Relaxed structures: LaAuGe

Hydrostatic pressure was applied to LaAuGe. The atoms and the lattice relaxed at each pressure.

LaAuGe (P63mc), at 0.5 GPa, relaxed in r2SCAN:
{"group": "P6_3mc", "cell": {"a": 4.483, "c": 8.197}, "sites": [["Au", "2b", "1/3", "2/3", 0.2476], ["Ge", "2b", "1/3", "2/3", 0.7807], ["La", "2a", 0, 0, 0.0088]]}

LaAuGe (P63mc), at 0.5 GPa, relaxed in PBEsol:
{"group": "P6_3mc", "cell": {"a": 4.474, "c": 7.903}, "sites": [["Au", "2b", "1/3", "2/3", 0.2416], ["Ge", "2b", "1/3", "2/3", 0.7879], ["La", "2a", 0, 0, 0.0076]]}

LaAuGe (P63mc), at 1 GPa, relaxed in r2SCAN:
{"group": "P6_3mc", "cell": {"a": 4.48, "c": 8.159}, "sites": [["Au", "2b", "1/3", "2/3", 0.2471], ["Ge", "2b", "1/3", "2/3", 0.7812], ["La", "2a", 0, 0, 0.0088]]}

LaAuGe (P63mc), at 1 GPa, relaxed in PBEsol:
{"group": "P6_3mc", "cell": {"a": 4.47, "c": 7.871}, "sites": [["Au", "2b", "1/3", "2/3", 0.2413], ["Ge", "2b", "1/3", "2/3", 0.7882], ["La", "2a", 0, 0, 0.0076]]}

LaAuGe (P63mc), at 1.5 GPa, relaxed in r2SCAN:
{"group": "P6_3mc", "cell": {"a": 4.475, "c": 8.129}, "sites": [["Au", "2b", "1/3", "2/3", 0.2467], ["Ge", "2b", "1/3", "2/3", 0.7816], ["La", "2a", 0, 0, 0.0087]]}

LaAuGe (P63mc), at 1.5 GPa, relaxed in PBEsol:
{"group": "P6_3mc", "cell": {"a": 4.466, "c": 7.841}, "sites": [["Au", "2b", "1/3", "2/3", 0.241], ["Ge", "2b", "1/3", "2/3", 0.7885], ["La", "2a", 0, 0, 0.0076]]}

LaAuGe (P63mc), at 2 GPa, relaxed in r2SCAN:
{"group": "P6_3mc", "cell": {"a": 4.471, "c": 8.098}, "sites": [["Au", "2b", "1/3", "2/3", 0.2464], ["Ge", "2b", "1/3", "2/3", 0.7821], ["La", "2a", 0, 0, 0.0085]]}

LaAuGe (P63mc), at 2 GPa, relaxed in PBEsol:
{"group": "P6_3mc", "cell": {"a": 4.462, "c": 7.813}, "sites": [["Au", "2b", "1/3", "2/3", 0.2407], ["Ge", "2b", "1/3", "2/3", 0.7887], ["La", "2a", 0, 0, 0.0076]]}
